Relaxed structures: KLaZr2O6

In KLaZr2O6, every La atom was replaced by Sc or Bi. Each began in the structure of KLaZr2O6, and the atoms and the lattice relaxed within its symmetry.

KScZr2O6 (Pmm2), unstable to distortion according to a learned potential, relaxed in PBE (Quantum ESPRESSO):
{"group": "Pmm2", "cell": {"a": 4.086, "b": 8.335, "c": 4.254}, "sites": [["K", "1c", 0.5, 0, 0.4164], ["O", "1a", 0, 0, 0.9473], ["O", "1b", 0, 0.5, 0.0352], ["O", "2g", 0, 0.2585, 0.4513], ["O", "2h", 0.5, 0.2945, 0.9693], ["Sc", "1d", 0.5, 0.5, 0.2146], ["Zr", "2g", 0, 0.2454, 0.9127]]}
